Relaxed structures: RbHg2ScTe4

In RbHg2ScTe4, a fraction x of the Sc atoms was replaced by Al. Every composition used one cell of 16 atoms with 2 of these sites, and the atoms and the lattice relaxed.

RbHg2ScTe4 (I222), relaxed in vdW-DF2 (VASP):
{"group": "I222", "cell": {"a": 7.599, "b": 9.352, "c": 9.755}, "sites": [["Hg", "4j", 0, 0.5, 0.1745], ["Rb", "2a", 0, 0, 0], ["Sc", "2c", 0, 0, 0.5], ["Te", "8k", 0.2112, 0.1832, 0.3315]]}

Rb2Hg4ScAlTe8 (P222), relaxed in PBEsol (VASP):
{"group": "P222", "cell": {"a": 7.163, "b": 8.789, "c": 9.268}, "sites": [["Al", "1d", 0, 0, 0.5], ["Hg", "2r", 0.5, 0, 0.3314], ["Hg", "2s", 0, 0.5, 0.1704], ["Rb", "1a", 0, 0, 0], ["Rb", "1h", 0.5, 0.5, 0.5], ["Sc", "1e", 0.5, 0.5, 0], ["Te", "4u", 0.2049, 0.1842, 0.3394], ["Te", "4u", 0.2881, 0.3074, 0.8264]]}

Rb2Hg4ScAlTe8 (P222), relaxed in r2SCAN (VASP):
{"group": "P222", "cell": {"a": 7.281, "b": 8.999, "c": 9.55}, "sites": [["Al", "1d", 0, 0, 0.5], ["Hg", "2r", 0.5, 0, 0.3338], ["Hg", "2s", 0, 0.5, 0.1705], ["Rb", "1a", 0, 0, 0], ["Rb", "1h", 0.5, 0.5, 0.5], ["Sc", "1e", 0.5, 0.5, 0], ["Te", "4u", 0.2059, 0.1771, 0.3438], ["Te", "4u", 0.2852, 0.3136, 0.8307]]}

Rb2Hg4ScAlTe8 (P222), relaxed in vdW-DF2 (VASP):
{"group": "P222", "cell": {"a": 7.557, "b": 9.244, "c": 9.726}, "sites": [["Al", "1d", 0, 0, 0.5], ["Hg", "2r", 0.5, 0, 0.3267], ["Hg", "2s", 0, 0.5, 0.1778], ["Rb", "1a", 0, 0, 0], ["Rb", "1h", 0.5, 0.5, 0.5], ["Sc", "1e", 0.5, 0.5, 0], ["Te", "4u", 0.2022, 0.1779, 0.3426], ["Te", "4u", 0.2898, 0.3136, 0.8324]]}

RbHg2AlTe4 (I222), relaxed in HSE06 (VASP):
{"group": "I222", "cell": {"a": 7.203, "b": 8.945, "c": 9.669}, "sites": [["Al", "2c", 0, 0, 0.5], ["Hg", "4j", 0, 0.5, 0.1705], ["Rb", "2a", 0, 0, 0], ["Te", "8k", 0.2043, 0.1778, 0.3453]]}

RbHg2AlTe4 (I222), relaxed in vdW-DF2 (VASP):
{"group": "I222", "cell": {"a": 7.526, "b": 9.122, "c": 9.68}, "sites": [["Al", "2c", 0, 0, 0.5], ["Hg", "4j", 0, 0.5, 0.177], ["Rb", "2a", 0, 0, 0], ["Te", "8k", 0.2015, 0.1811, 0.3435]]}
